Relaxed structures: Rb2ReI6

Films of Rb2ReI6 with (111) faces were cut to different thicknesses. Each has the bulk's composition, and bare surfaces. Indices refer to the conventional cell of the ordered crystal (Fm-3m). The in-plane lattice was held at the bulk's, and all atoms relaxed.

Rb2ReI6 (Fm-3m), spin-polarized, not the ground state, relaxed in PBEsol:
{"group": "Fm-3m", "cell": {"a": 11.227}, "sites": [["I", "24e", 0, 0, 0.2413], ["Rb", "8c", 0.25, 0.25, 0.25], ["Re", "4a", 0, 0, 0]]}

Rb2ReI6 (Fm-3m), spin-polarized, not the ground state, relaxed in r2SCAN:
{"group": "Fm-3m", "cell": {"a": 11.476}, "sites": [["I", "24e", 0, 0, 0.2388], ["Rb", "8c", 0.25, 0.25, 0.25], ["Re", "4a", 0, 0, 0]]}

The (111) surface of Rb2ReI6 (Fm-3m), 6.5 Å film, spin-polarized, not the ground state, relaxed in HSE06:
9
Lattice="8.1851 0 0 -4.0925 7.0885 0 0 0 16.2411" pbc="T T F"
I -1.923 3.615 6.526
I 1.923 3.615 6.526
I 0 6.947 6.526
Rb 0 0 6.89
Re 0 4.726 8.121
Rb 4.093 2.363 9.351
I 0 2.505 9.715
I -1.923 5.836 9.715
I 1.923 5.836 9.715

The (111) surface of Rb2ReI6 (Fm-3m), 6.5 Å film, spin-polarized, not the ground state, relaxed in PBEsol:
9
Lattice="7.9389 0 0 -3.9695 6.8753 0 0 0 16.2411" pbc="T T F"
I -1.908 3.482 6.536
I 1.908 3.482 6.536
I 0 6.787 6.536
Rb 0 0 6.873
Re 0 4.584 8.121
Rb 3.969 2.292 9.368
I 0 2.38 9.705
I -1.908 5.685 9.705
I 1.908 5.685 9.705

The (111) surface of Rb2ReI6 (Fm-3m), 6.5 Å film, spin-polarized, not the ground state, relaxed in r2SCAN:
9
Lattice="8.1153 0 0 -4.0576 7.028 0 0 0 16.2411" pbc="T T F"
I -1.932 3.57 6.519
I 1.932 3.57 6.519
I 0 6.917 6.519
Rb 0 0 6.862
Re 0 4.685 8.121
Rb 4.058 2.343 9.379
I 0 2.454 9.722
I -1.932 5.801 9.722
I 1.932 5.801 9.722

The (111) surface of Rb2ReI6 (Fm-3m), 13.0 Å film, spin-polarized, not the ground state, relaxed in HSE06:
18
Lattice="8.1851 0 0 -4.0925 7.0885 0 0 0 22.7233" pbc="T T F"
I -1.937 3.607 6.433
I 1.937 3.607 6.433
I 0 6.963 6.433
Rb 0 0 6.774
Re 0 4.726 7.98
Rb 4.093 2.363 9.62
I 0 2.514 9.603
I -1.915 5.831 9.603
I 1.915 5.831 9.603
I 2.177 1.257 13.12
I 6.008 1.257 13.12
I 4.093 4.574 13.12
Rb 0 4.726 13.103
Re 4.093 2.363 14.743
Rb 0 0 15.949
I 4.093 0.126 16.291
I 2.155 3.481 16.291
I 6.03 3.481 16.291

The (111) surface of Rb2ReI6 (Fm-3m), 13.0 Å film, spin-polarized, not the ground state, relaxed in PBEsol:
18
Lattice="7.9389 0 0 -3.9695 6.8753 0 0 0 22.7233" pbc="T T F"
I -1.925 3.472 6.545
I 1.925 3.472 6.545
I 0 6.806 6.545
Rb 0 0 6.866
Re 0 4.584 8.079
Rb 3.969 2.292 9.69
I 0 2.392 9.694
I -1.898 5.68 9.694
I 1.898 5.68 9.694
I 2.071 1.196 13.029
I 5.868 1.196 13.029
I 3.969 4.484 13.029
Rb 0 4.584 13.033
Re 3.969 2.292 14.644
Rb 0 0 15.857
I 3.969 0.069 16.178
I 2.044 3.403 16.178
I 5.894 3.403 16.178

The (111) surface of Rb2ReI6 (Fm-3m), 13.0 Å film, spin-polarized, not the ground state, relaxed in r2SCAN:
18
Lattice="8.1153 0 0 -4.0576 7.028 0 0 0 22.7233" pbc="T T F"
I -1.947 3.561 6.455
I 1.947 3.561 6.455
I 0 6.934 6.455
Rb 0 0 6.782
Re 0 4.685 8.007
I 0 2.465 9.639
I -1.923 5.796 9.639
I 1.923 5.796 9.639
Rb 4.058 2.343 9.659
I 2.135 1.233 13.084
I 5.98 1.233 13.084
I 4.058 4.563 13.084
Rb 0 4.685 13.064
Re 4.058 2.343 14.717
Rb 0 0 15.941
I 4.058 0.094 16.268
I 2.11 3.467 16.268
I 6.005 3.467 16.268

The (111) surface of Rb2ReI6 (Fm-3m), 19.4 Å film, spin-polarized, not the ground state, relaxed in HSE06:
27
Lattice="8.1851 0 0 -4.0925 7.0885 0 0 0 29.2055" pbc="T T F"
I -1.938 3.607 6.337
I 1.938 3.607 6.337
I 0 6.963 6.337
Rb 0 0 6.678
Re 0 4.726 7.883
Rb 4.093 2.363 9.547
I 0 2.514 9.507
I -1.915 5.831 9.507
I 1.915 5.831 9.507
I 2.164 1.249 13.026
I 6.021 1.249 13.026
I 4.093 4.59 13.026
Rb 0 4.726 12.963
Re 4.093 2.363 14.603
Rb 0 0 16.243
I 4.093 0.136 16.179
I 2.164 3.476 16.179
I 6.021 3.476 16.179
I 0 2.211 19.699
Rb 4.093 2.363 19.659
I -2.178 5.983 19.699
I 2.178 5.983 19.699
Re 0 0 21.323
Rb 0 4.726 22.528
I 1.938 1.119 22.868
I 6.247 1.119 22.868
I 4.093 4.851 22.868

The (111) surface of Rb2ReI6 (Fm-3m), 19.4 Å film, spin-polarized, not the ground state, relaxed in PBEsol:
27
Lattice="7.9389 0 0 -3.9695 6.8753 0 0 0 29.2055" pbc="T T F"
I -1.926 3.472 6.549
I 1.926 3.472 6.549
I 0 6.807 6.549
Rb 0 0 6.869
Re 0 4.584 8.08
Rb 3.969 2.292 9.714
I 0 2.392 9.697
I -1.898 5.679 9.697
I 1.898 5.679 9.697
I 2.054 1.186 13.037
I 5.885 1.186 13.037
I 3.969 4.503 13.037
Rb 0 4.584 13.007
Re 3.969 2.292 14.603
Rb 0 0 16.199
I 3.969 0.08 16.168
I 2.054 3.397 16.168
I 5.885 3.397 16.168
I 0 2.192 19.509
Rb 3.969 2.292 19.492
I -2.071 5.779 19.509
I 2.071 5.779 19.509
Re 0 0 21.126
Rb 0 4.584 22.336
I 1.926 1.112 22.657
I 6.013 1.112 22.657
I 3.969 4.651 22.657

The (111) surface of Rb2ReI6 (Fm-3m), 19.4 Å film, spin-polarized, not the ground state, relaxed in r2SCAN:
27
Lattice="8.1153 0 0 -4.0576 7.028 0 0 0 29.2055" pbc="T T F"
I -1.948 3.561 6.385
I 1.948 3.561 6.385
I 0 6.934 6.385
Rb 0 0 6.713
Re 0 4.685 7.934
Rb 4.058 2.343 9.607
I 0 2.465 9.567
I -1.923 5.795 9.567
I 1.923 5.795 9.567
I 2.121 1.224 13.019
I 5.995 1.224 13.019
I 4.058 4.579 13.019
Rb 0 4.685 12.965
Re 4.058 2.343 14.603
Rb 0 0 16.24
I 4.058 0.106 16.186
I 2.121 3.461 16.186
I 5.995 3.461 16.186
I 0 2.22 19.638
Rb 4.058 2.343 19.599
I -2.135 5.918 19.638
I 2.135 5.918 19.638
Re 0 0 21.272
Rb 0 4.685 22.493
I 1.948 1.124 22.821
I 6.168 1.124 22.821
I 4.058 4.779 22.821
